Relaxed structures: RuCuAl4

Films of RuCuAl4 with (100) faces were cut to different thicknesses. Each has the bulk's composition, and bare surfaces. Indices refer to the conventional cell of the ordered crystal (P4/nmm). On the cubic axes of the simpler crystal in which Cu and Ru aren't told apart, (100) is of the type {110}. The in-plane lattice was held at the bulk's, and all atoms relaxed.

The (100) surface of RuCuAl4 (P4/nmm), 10.3 Å film, relaxed in PBE:
30
Lattice="4.1348 0 0 0 11.6357 0 0 0 21.2568" pbc="T T F"
Ru 1.034 10.055 6.394
Cu 1.034 4.49 6.541
Al 3.101 5.89 6.563
Al 3.101 8.65 6.582
Al 3.101 3.122 6.737
Al 3.101 11.413 6.675
Al 1.034 11.568 8.417
Ru 3.101 1.443 8.514
Al 1.034 8.789 8.545
Al 1.034 2.887 8.593
Al 1.034 5.844 8.591
Cu 3.101 7.248 8.659
Al 3.101 0.053 10.628
Al 3.101 2.889 10.628
Cu 1.034 4.377 10.628
Al 3.101 5.749 10.628
Al 3.101 8.807 10.628
Ru 1.034 10.268 10.628
Cu 3.101 7.248 12.598
Ru 3.101 1.443 12.742
Al 1.034 2.887 12.664
Al 1.034 5.844 12.666
Al 1.034 8.789 12.712
Al 1.034 11.568 12.84
Al 3.101 3.122 14.52
Al 3.101 11.413 14.581
Cu 1.034 4.49 14.716
Al 3.101 5.89 14.694
Al 3.101 8.65 14.675
Ru 1.034 10.055 14.863
